Relaxed structures: Hf2VC3

Films of Hf2VC3 with (100) faces were cut to different thicknesses. Each has the bulk's composition, and bare surfaces. The in-plane lattice was held at the bulk's, and all atoms relaxed.

The (100) surface of Hf2VC3 (C2/m), 6.8 Å film, relaxed in PBE (GPAW):
12
Lattice="3.1906 0 0 0 6.3765 0 0 0 17.6643" pbc="T T F"
C 1.595 1.483 6.531
C 1.595 4.893 6.531
Hf 0 3.188 6.586
V 0 0 6.798
C 0 0 8.824
Hf 1.595 1.594 8.832
C 0 3.188 8.84
Hf 1.595 4.782 8.832
V 0 3.188 10.867
Hf 0 0 11.078
C 1.595 1.705 11.134
C 1.595 4.672 11.134

The (100) surface of Hf2VC3 (C2/m), 13.5 Å film, relaxed in PBE (GPAW):
24
Lattice="3.1906 0 0 0 6.3765 0 0 0 24.4197" pbc="T T F"
C 1.595 1.486 6.538
C 1.595 4.896 6.526
Hf 0 3.187 6.573
V 0 0.006 6.781
C 0 0.001 8.732
C 0 3.187 8.796
Hf 1.595 1.626 8.887
Hf 1.595 4.753 8.86
Hf 0 0.016 11.111
C 1.595 4.704 11.091
C 1.595 1.674 11.169
V 0 3.167 11.162
C 0 0.078 13.328
V 1.595 1.615 13.258
C 0 3.108 13.25
Hf 1.595 4.766 13.308
Hf 0 3.156 15.532
Hf 0 0.029 15.559
C 1.595 1.595 15.624
C 1.595 4.781 15.688
V 1.595 4.776 17.638
Hf 1.595 1.594 17.847
C 0 3.296 17.882
C 0 6.262 17.894

The (100) surface of Hf2VC3 (C2/m), 20.3 Å film, relaxed in PBE (GPAW):
36
Lattice="3.1906 0 0 0 6.3765 0 0 0 31.175" pbc="T T F"
C 1.595 1.483 6.526
C 1.595 4.891 6.516
Hf 0 3.184 6.569
V 0 0.005 6.775
C 0 6.376 8.733
C 0 3.185 8.801
Hf 1.595 4.753 8.848
Hf 1.595 1.622 8.871
Hf 0 0.016 11.098
V 0 3.169 11.126
C 1.595 4.7 11.088
C 1.595 1.677 11.161
C 0 3.098 13.248
C 0 0.087 13.316
V 1.595 1.61 13.26
Hf 1.595 4.76 13.316
C 1.595 1.598 15.535
Hf 0 0 15.587
Hf 0 3.188 15.587
C 1.595 4.778 15.64
Hf 1.595 1.616 17.859
C 0 3.278 17.927
V 1.595 4.766 17.915
C 0 6.289 17.859
V 0 3.206 20.049
C 1.595 4.698 20.014
C 1.595 1.676 20.087
Hf 0 6.36 20.077
Hf 1.595 1.622 22.327
Hf 1.595 4.754 22.304
C 0 0 22.442
C 0 3.191 22.374
V 0 6.371 24.4
Hf 0 3.192 24.606
C 1.595 4.893 24.649
C 1.595 1.484 24.659
